Sc8Zr3Fe4 (Fm-3m)

The starting structure is that of Sc11Ru4 (Fm-3m), with Ru replaced by Fe, and the Sc on one of its sites replaced by Zr.

Method
VASP relaxed the atoms and the lattice in PBE, with PBE PAW potentials (Sc_sv, Fe_pv, Zr_sv), a 520 eV cutoff, Gaussian smearing of 0.1 eV and 4×4×4 k-points along the computed cell's own vectors. The spins are collinear and spin–orbit coupling is left out, so no moment has an orbital part. An atom's moment is the part within a sphere round it, so the atoms' moments needn't add up to the cell's. In a test, such moments on V to Ni lay typically 0.2 to 0.4 μB from measured ordered moments. In a test, a search of spin orders like the one below ended with antiparallel spins for three in four known antiferromagnets, and with parallel ones for seven in eight ferromagnets.

Computing times, on virtual CPUs of a shared Intel Xeon server
Method | k-points | Work | Runs | Total CPU time
PBE (VASP) | 4×4×4 | 1 cell of 30 atoms, relaxed | 4 | 24 h
A total includes any relaxation, mostly from another method's geometry, and further runs for band edges, spin states, other properties or references, whose cells and meshes can differ.

A machine-learned potential finds that the relaxed structure, once disturbed, distorts and gains about 16 meV per atom or more. The PBE formation energy is against the pure elements, each relaxed by the same method, and has no fitted corrections. In a test on known compounds, such values lay typically 0.05 eV per atom from measured enthalpies, and over 0.18 in one case of ten. It doesn't show whether the crystal is stable against other compounds.

Structure
The crystal is cubic, Fm-3m (No. 225), with a = 13.186 Å. These and the sites are of the conventional cell, and the computed one has 30 atoms.

Element | Site | Position | Spin moment in PBE (μB)
Sc | 32f | 0.1156, 0.1156, 0.3844 | 0.11
Sc | 32f | 0.1582, 0.1582, 0.1582 | 0.21
Fe | 4a | 0, 0, 0 | −0.06
Fe | 4b | 0, 0, 1/2 | −0.04
Fe | 24d | 0, 1/4, 1/4 | −0.71
Zr | 24e | 0, 0, 0.1975 | 0.26

Results
Property | Method and value
Net spin moment of the 30-atom cell | PBE gives 1.92 μB
Formation energy | PBE gives −0.040 eV/atom
Volume | PBE gives 19.10 Å³ per atom

In PBE the state given has parallel spins, and no gap or one of under 0.1 eV. Its spins started with sizes of 3 μB on Fe. The crystal was first relaxed from a start with parallel spins, and two other patterns of signs were then tried at that geometry. The first state is the one given. The nearest other had no atom with a moment of 0.1 μB or more, with a net moment of 0.00 μB for this cell, and lay 7 meV per atom of Fe above it. So small a difference leaves the true order open. The relaxation kept the symmetry of the atoms and their starting spins. Any distortions of under 0.02 Å were then averaged out.